Relaxed structures: KO3Br

In KO3Br, every Br atom was replaced by Cl or I. Each began in the structure of KO3Br, and the atoms and the lattice relaxed within its symmetry.

KO3I (R3m), unstable to distortion according to a learned potential, relaxed in PBEsol (VASP):
{"group": "R3m", "cell": {"a": 6.162, "c": 7.77}, "sites": [["I", "3a", 0, 0, 0.4943], ["K", "3a", 0, 0, 0.9934], ["O", "9b", 0.0313, 0.5156, 0.0471]]}
